Relaxed structures: Ag2Zn2TeO6

Films of Ag2Zn2TeO6 with (010) faces were cut to different thicknesses. Each has the bulk's composition, and bare surfaces. Indices refer to the conventional cell of the ordered crystal (C2/m). The in-plane lattice was held at the bulk's, and all atoms relaxed.

Ag2Zn2TeO6 (C2/m), relaxed in HSE06:
{"group": "C2/m", "cell": {"a": 5.364, "b": 9.219, "c": 6.377, "beta": 99.01}, "sites": [["Ag", "4g", 0, 0.1621, 0], ["O", "4i", 0.1687, 0.5, 0.3436], ["O", "8j", 0.1147, 0.1558, 0.3317], ["Te", "2c", 0, 0, 0.5], ["Zn", "4h", 0, 0.3376, 0.5]]}

Ag2Zn2TeO6 (C2/m), relaxed in r2SCAN+D3(BJ):
{"group": "C2/m", "cell": {"a": 5.305, "b": 9.137, "c": 6.182, "beta": 93.33}, "sites": [["Ag", "4g", 0, 0.1652, 0], ["O", "4i", 0.1847, 0.5, 0.3349], ["O", "8j", 0.1388, 0.1571, 0.328], ["Te", "2c", 0, 0, 0.5], ["Zn", "4h", 0, 0.3376, 0.5]]}

The (010) surface of Ag2Zn2TeO6 (C2/m), 4.6 Å film, relaxed in HSE06:
11
Lattice="6.3646 0.0048 0 -0.7993 5.3096 0 0 0 15.9831" pbc="T T F"
Ag -0.4 2.655 6.542
O 3.92 1.84 6.605
O 1.646 3.475 6.605
Zn 3.182 0.002 6.681
O 1.869 0.977 7.992
Te 2.783 2.657 7.992
O 3.696 4.337 7.992
Zn 3.182 0.002 9.303
O 3.92 1.84 9.378
Ag -0.4 2.655 9.441
O 1.646 3.475 9.378

The (010) surface of Ag2Zn2TeO6 (C2/m), 4.6 Å film, relaxed in PBEsol:
11
Lattice="6.307 0.0001 0 -0.7962 5.2812 0 0 0 15.9831" pbc="T T F"
O 3.906 1.817 6.581
Ag -0.398 2.641 6.597
O 1.605 3.464 6.581
Zn 3.153 0 6.685
O 1.822 0.951 7.992
Te 2.755 2.641 7.992
O 3.688 4.33 7.992
Zn 3.153 0 9.298
O 3.906 1.817 9.402
Ag -0.398 2.641 9.386
O 1.605 3.464 9.402

The (010) surface of Ag2Zn2TeO6 (C2/m), 4.6 Å film, relaxed in r2SCAN:
11
Lattice="6.3187 0.0677 0 -0.741 5.2844 0 0 0 15.9831" pbc="T T F"
O 3.921 1.844 6.595
Ag -0.37 2.642 6.585
O 1.657 3.508 6.595
Zn 3.159 0.034 6.677
O 1.839 1.006 7.992
Te 2.789 2.676 7.992
O 3.738 4.346 7.992
Zn 3.159 0.034 9.307
O 3.921 1.844 9.389
Ag -0.37 2.642 9.398
O 1.657 3.508 9.389

The (010) surface of Ag2Zn2TeO6 (C2/m), 4.6 Å film, relaxed in r2SCAN+D3(BJ):
11
Lattice="6.1764 0.2778 0 -0.5478 5.2768 0 0 0 15.9831" pbc="T T F"
O 3.913 1.916 6.596
Ag -0.274 2.638 6.579
O 1.716 3.639 6.596
Zn 3.088 0.139 6.668
O 1.795 1.146 7.992
Te 2.814 2.777 7.992
O 3.833 4.409 7.992
Zn 3.088 0.139 9.315
O 3.913 1.916 9.387
Ag -0.274 2.638 9.404
O 1.716 3.639 9.387

The (010) surface of Ag2Zn2TeO6 (C2/m), 9.2 Å film, relaxed in HSE06:
22
Lattice="6.3646 0.0048 0 -0.7993 5.3096 0 0 0 20.5775" pbc="T T F"
Ag -0.4 2.655 6.526
O 3.946 1.86 6.585
O 1.619 3.454 6.585
Zn 3.182 0.002 6.734
Te 2.783 2.657 7.922
O 1.941 0.949 7.992
O 3.624 4.365 7.992
O 3.928 1.999 9.392
O 1.637 3.315 9.392
Zn 3.182 0.002 9.546
Ag -0.4 2.655 9.469
Zn 2.783 2.657 11.031
Ag 0 0 11.108
O 2.037 0.661 11.185
O 3.529 4.654 11.185
O 4.024 1.71 12.586
O 1.541 3.604 12.586
Te 3.182 0.002 12.656
Zn 2.783 2.657 13.844
O 2.019 0.799 13.993
O 3.546 4.515 13.993
Ag 0 0 14.051

The (010) surface of Ag2Zn2TeO6 (C2/m), 9.2 Å film, relaxed in PBEsol:
22
Lattice="6.307 0.0001 0 -0.7962 5.2812 0 0 0 20.5775" pbc="T T F"
O 3.932 1.835 6.576
Ag -0.398 2.641 6.644
O 1.579 3.446 6.576
Zn 3.153 0 6.741
Te 2.755 2.641 7.93
O 1.895 0.92 8.003
O 3.616 4.361 8.003
O 3.913 1.972 9.426
O 1.598 3.309 9.426
Zn 3.153 0 9.535
Ag -0.398 2.641 9.512
Zn 2.755 2.641 11.042
Ag 0 0 11.065
O 1.996 0.669 11.151
O 3.515 4.613 11.151
Te 3.153 0 12.647
O 4.014 1.721 12.575
O 1.497 3.561 12.575
Zn 2.755 2.641 13.836
Ag 0 0 13.934
O 1.977 0.806 14.002
O 3.534 4.476 14.002

The (010) surface of Ag2Zn2TeO6 (C2/m), 9.2 Å film, relaxed in r2SCAN:
22
Lattice="6.3187 0.0677 0 -0.741 5.2844 0 0 0 20.5775" pbc="T T F"
O 3.948 1.863 6.59
Ag -0.37 2.642 6.634
O 1.629 3.489 6.59
Zn 3.159 0.034 6.733
Te 2.789 2.676 7.932
O 1.913 0.974 8.002
O 3.665 4.378 8.002
O 3.932 1.998 9.413
O 1.646 3.354 9.413
Zn 3.159 0.034 9.54
Ag -0.37 2.642 9.522
Zn 2.789 2.676 11.038
Ag 0 0 11.056
O 2.016 0.712 11.164
O 3.562 4.64 11.164
Te 3.159 0.034 12.645
O 4.035 1.736 12.575
O 1.542 3.616 12.575
Zn 2.789 2.676 13.845
Ag 0 0 13.943
O 2 0.847 13.988
O 3.578 4.505 13.988

The (010) surface of Ag2Zn2TeO6 (C2/m), 9.2 Å film, relaxed in r2SCAN+D3(BJ):
22
Lattice="6.1764 0.2778 0 -0.5478 5.2768 0 0 0 20.5775" pbc="T T F"
O 3.943 1.935 6.598
Ag -0.274 2.638 6.649
O 1.686 3.62 6.598
Zn 3.088 0.139 6.728
Te 2.814 2.777 7.938
O 1.87 1.109 8.006
O 3.759 4.445 8.006
O 3.933 2.063 9.414
O 1.696 3.491 9.414
Zn 3.088 0.139 9.541
Ag -0.274 2.638 9.548
Ag 0 0 11.03
Zn 2.814 2.777 11.036
O 1.97 0.853 11.163
O 3.659 4.702 11.163
Te 3.088 0.139 12.64
O 4.032 1.807 12.571
O 1.596 3.748 12.571
Zn 2.814 2.777 13.85
Ag 0 0 13.928
O 1.959 0.982 13.979
O 3.669 4.573 13.979

The (010) surface of Ag2Zn2TeO6 (C2/m), 13.8 Å film, relaxed in HSE06:
33
Lattice="6.3646 0.0048 0 -0.7993 5.3096 0 0 0 25.1718" pbc="T T F"
Ag -0.4 2.655 6.525
O 3.946 1.861 6.584
O 1.619 3.453 6.584
Zn 3.182 0.002 6.719
Te 2.783 2.657 7.924
O 1.942 0.947 7.983
O 3.624 4.368 7.983
O 3.925 2.002 9.394
O 1.641 3.312 9.394
Zn 3.182 0.002 9.507
Ag -0.4 2.655 9.465
Ag 0 0 11.089
Zn 2.783 2.657 11.069
O 2.013 0.618 11.153
O 3.553 4.696 11.153
Te 3.182 0.002 12.586
O 3.908 1.754 12.586
O 1.657 3.561 12.586
O 2.013 0.618 14.019
O 3.553 4.696 14.019
Ag 0 0 14.083
Zn 2.783 2.657 14.103
Zn 3.182 0.002 15.664
Ag -0.4 2.655 15.707
O 3.925 2.002 15.778
O 1.641 3.312 15.778
O 1.942 0.947 17.189
Te 2.783 2.657 17.248
O 3.624 4.368 17.189
Zn 3.182 0.002 18.453
O 3.946 1.861 18.588
Ag -0.4 2.655 18.647
O 1.619 3.453 18.588

The (010) surface of Ag2Zn2TeO6 (C2/m), 13.8 Å film, relaxed in PBEsol:
33
Lattice="6.307 0.0001 0 -0.7962 5.2812 0 0 0 25.1718" pbc="T T F"
O 3.933 1.836 6.581
O 1.578 3.446 6.581
Zn 3.153 0 6.733
Ag -0.398 2.641 6.651
Te 2.755 2.641 7.938
O 1.895 0.919 8
O 3.616 4.363 8
O 3.908 1.975 9.435
O 1.602 3.306 9.435
Zn 3.153 0 9.506
Ag -0.398 2.641 9.516
Ag 0 0 11.094
O 1.975 0.632 11.13
Zn 2.755 2.641 11.077
O 3.536 4.65 11.13
Te 3.153 0 12.586
O 3.898 1.765 12.586
O 1.613 3.516 12.586
O 1.975 0.632 14.042
O 3.536 4.65 14.042
Ag 0 0 14.078
Zn 2.755 2.641 14.095
Zn 3.153 0 15.666
O 3.908 1.975 15.737
Ag -0.398 2.641 15.656
O 1.602 3.306 15.737
O 1.895 0.919 17.172
Te 2.755 2.641 17.234
O 3.616 4.363 17.172
Zn 3.153 0 18.439
Ag -0.398 2.641 18.521
O 3.933 1.836 18.591
O 1.578 3.446 18.591

The (010) surface of Ag2Zn2TeO6 (C2/m), 13.8 Å film, relaxed in r2SCAN:
33
Lattice="6.3187 0.0677 0 -0.741 5.2844 0 0 0 25.1718" pbc="T T F"
O 3.949 1.864 6.597
Ag -0.37 2.642 6.642
O 1.629 3.488 6.597
Zn 3.159 0.034 6.726
Te 2.789 2.676 7.942
O 1.913 0.972 8.001
O 3.665 4.38 8.001
O 3.927 2 9.423
O 1.65 3.352 9.423
Zn 3.159 0.034 9.511
Ag -0.37 2.642 9.53
Ag 0 0 11.086
O 1.993 0.675 11.145
Zn 2.789 2.676 11.076
O 3.585 4.677 11.145
Te 3.159 0.034 12.586
O 3.925 1.78 12.586
O 1.653 3.572 12.586
O 1.993 0.675 14.026
O 3.585 4.677 14.026
Ag 0 0 14.086
Zn 2.789 2.676 14.096
Ag -0.37 2.642 15.642
Zn 3.159 0.034 15.661
O 3.927 2 15.748
O 1.65 3.352 15.748
O 1.913 0.972 17.171
Te 2.789 2.676 17.23
O 3.665 4.38 17.171
Zn 3.159 0.034 18.445
Ag -0.37 2.642 18.53
O 3.949 1.864 18.575
O 1.629 3.488 18.575

The (010) surface of Ag2Zn2TeO6 (C2/m), 13.8 Å film, relaxed in r2SCAN+D3(BJ):
33
Lattice="6.1764 0.2778 0 -0.5478 5.2768 0 0 0 25.1718" pbc="T T F"
O 3.943 1.935 6.616
O 1.685 3.62 6.616
Zn 3.088 0.139 6.733
Ag -0.274 2.638 6.672
O 1.869 1.108 8.016
Te 2.814 2.777 7.958
O 3.759 4.446 8.016
O 3.928 2.065 9.435
O 1.7 3.49 9.435
Zn 3.088 0.139 9.522
Ag -0.274 2.638 9.573
Ag 0 0 11.081
Zn 2.814 2.777 11.08
O 1.945 0.822 11.153
O 3.684 4.733 11.153
Te 3.088 0.139 12.586
O 3.928 1.851 12.586
O 1.7 3.703 12.586
O 1.945 0.822 14.019
O 3.684 4.733 14.019
Ag 0 0 14.09
Zn 2.814 2.777 14.092
Zn 3.088 0.139 15.65
Ag -0.274 2.638 15.598
O 3.928 2.065 15.737
O 1.7 3.49 15.737
O 1.869 1.108 17.155
Te 2.814 2.777 17.214
O 3.759 4.446 17.155
Zn 3.088 0.139 18.439
Ag -0.274 2.638 18.5
O 3.943 1.935 18.555
O 1.685 3.62 18.555
